Crystal record: Ba4Zn2N2AsP (Pm)

Ba4Zn2N2AsP was built from Sr2ZnNAs (P21/m) by replacing 50% of the As by P in an ordered pattern, then replacing Sr by Ba.

We optimised the atoms and lattice with plane-wave HSE06 in VASP, keeping the symmetry. For comparison we relaxed it with r2SCAN (VASP) and the machine-learned potential MACE-MPA-0+D3(BJ).

Computing times, on virtual CPUs of a shared AMD EPYC server
Method | k-points | One run
HSE06 (VASP) | 3×4×2 | 14 min on 16 CPUs
r2SCAN (VASP) | 4×7×3 | 7.5 min on 4 CPUs
mBEEF (VASP) | 4×7×3 | 11 min on 2 CPUs
MACE-MPA-0+D3(BJ) | n/a | under 1 s on 1 CPU
One run is the wall time to compute the 10-atom cell from scratch, at fixed geometry with those k-points, plus any analysis of its bands, orbitals and charges, which differs between methods. Semilocal runs correct the energies, forces and stresses of HSE06 (VASP) for a coarse k-mesh, and a single run's time leaves them out.

The formation energy's elemental references include orthorhombic P. The HSE06 k-mesh is coarse, which can put its gap about 0.05 eV off.

The crystal is monoclinic, Pm (No. 6), with a = 7.135 Å, b = 4.146 Å, c = 9.130 Å, β = 108.4°. Its sites are N 1b (0.825, 1/2, 0.828), 1a (0.177, 0, 0.174); Zn 1b (0.541, 1/2, 0.750), 1a (0.465, 0, 0.252); P 1b (0.654, 1/2, 0.300); As 1a (0.338, 0, 0.698); Ba 1b (0.183, 1/2, 0.377), 1a (0.815, 0, 0.619), 1b (0.208, 1/2, 0.965), 1a (0.794, 0, 0.038).

Property | Method and value
Band gap (eV) | HSE06 gives 1.41, r2SCAN gives 0.93
Formation energy (eV/atom) | HSE06 gives −0.819, r2SCAN gives −0.939, MACE-MPA-0+D3(BJ) gives −0.777
Volume per atom (Å³) | HSE06 gives 25.63, r2SCAN gives 25.63, MACE-MPA-0+D3(BJ) gives 24.77
Bulk modulus (GPa) | MACE-MPA-0+D3(BJ) gives 45
Harmonic-mean electron mass (m_e) | r2SCAN gives 0.741
Harmonic-mean hole mass (m_e) | r2SCAN gives 0.34

At 0 K, MACE-MPA-0+D3(BJ) finds no imaginary vibration in a supercell of 80 atoms.